Crystal record: Li2CuAgF4 (P-6m2)

This crystal was derived from LiAgF2 (Cm; itself made from LiF by substitution) by relaxing it anew from a structure of space group P63/mmc, then making a 1 + 1 superlattice of Ag and Cu (0001) planes (on the ordered crystal's own axes).

How was it computed?
We optimised the atoms and lattice with plane-wave PBEsol in VASP, keeping the symmetry. We then ran r2SCAN (GPAW) on the result. For comparison we relaxed it with the machine-learned potential PET-MAD-S 1.6.

Computing times, on virtual CPUs of a shared server
Method | k-points | One run
PBEsol (VASP) | 16×16×4 | not given
r2SCAN (GPAW) | 16×16×4 | 2.7 min on 6 CPUs
PET-MAD-S 1.6 | n/a | under 1 s on 1 CPU
One run is the wall time to compute the 8-atom cell from scratch, at fixed geometry with those k-points, plus any analysis of its bands, orbitals and charges, which differs between methods.

A machine-learned potential finds that this structure, once disturbed, distorts and gains at least 80 meV per atom. The density of states is a broadened average over interpolated bands, and can be 20% or more from the value at the Fermi level itself. The orbitals' densities at the program's own Fermi level add up to more than the PBEsol density of states. Two such values in three are over 10% too low, and some by half. A review of the runs doubts the density of states, as the average over energy may be centred away from the program's own Fermi level.

Where are the atoms?
Hexagonal, P-6m2 (No. 187), with a = 2.887 Å, c = 11.128 Å
Li 2g (0, 0, 0.2594)
F 2i (2/3, 1/3, 0.3658), 2h (1/3, 2/3, 0.1657)
Cu 1d (1/3, 2/3, 1/2)
Ag 1e (2/3, 1/3, 0)

What is known of its stability?
At 0 K, PET-MAD-S 1.6 finds it unstable, with imaginary vibration at the zone centre (down to 49i cm⁻¹).

What does the calculation predict?
Method | Formation energy (eV/atom) | Volume per atom (Å³) | Density of states within 0.4 eV of E_F (states/eV per atom)
PBEsol | −1.897 | 10.04 | 0.27
PET-MAD-S 1.6 | −2.137 | 10.21 | n/a
r2SCAN | n/a | n/a | 0.23

It has no band gap in PBEsol.